Relaxed structures: SnHgS2

In SnHgS2, a fraction x of the Hg atoms was replaced by Cd. Every composition used one cell of 16 atoms with 4 of these sites, and the atoms and the lattice relaxed.

Sn4CdHg3S8 (P-3m1), unstable to distortion according to a learned potential, relaxed in PBEsol (VASP):
{"group": "P-3m1", "cell": {"a": 7.243, "c": 8.728}, "sites": [["Cd", "1a", 0, 0, 0], ["Hg", "3e", 0, 0.5, 0], ["S", "2d", "1/3", "2/3", 0.6712], ["S", "6i", 0.1666, 0.3333, 0.3281], ["Sn", "1b", 0, 0, 0.5], ["Sn", "3f", 0, 0.5, 0.5]]}

Sn2CdHgS4 (P2/m), relaxed in PBEsol (VASP):
{"group": "P2/m", "cell": {"a": 6.293, "b": 3.609, "c": 8.586, "beta": 91.51}, "sites": [["Cd", "1a", 0, 0, 0], ["Hg", "1e", 0.5, 0.5, 0], ["S", "2m", 0.3265, 0, 0.3243], ["S", "2n", 0.1734, 0.5, 0.6757], ["Sn", "1c", 0, 0, 0.5], ["Sn", "1h", 0.5, 0.5, 0.5]]}

Sn4Cd3HgS8 (P-3m1), unstable to distortion according to a learned potential, relaxed in PBEsol (VASP):
{"group": "P-3m1", "cell": {"a": 7.248, "c": 8.357}, "sites": [["Cd", "3e", 0, 0.5, 0], ["Hg", "1a", 0, 0, 0], ["S", "2d", "1/3", "2/3", 0.6825], ["S", "6i", 0.1668, 0.3335, 0.3178], ["Sn", "1b", 0, 0, 0.5], ["Sn", "3f", 0, 0.5, 0.5]]}

SnCdS2 (P-3m1), relaxed in r2SCAN (VASP):
{"group": "P-3m1", "cell": {"a": 3.936, "c": 6.81}, "sites": [["Cd", "1a", 0, 0, 0], ["S", "2d", "1/3", "2/3", 0.7701], ["Sn", "1b", 0, 0, 0.5]]}
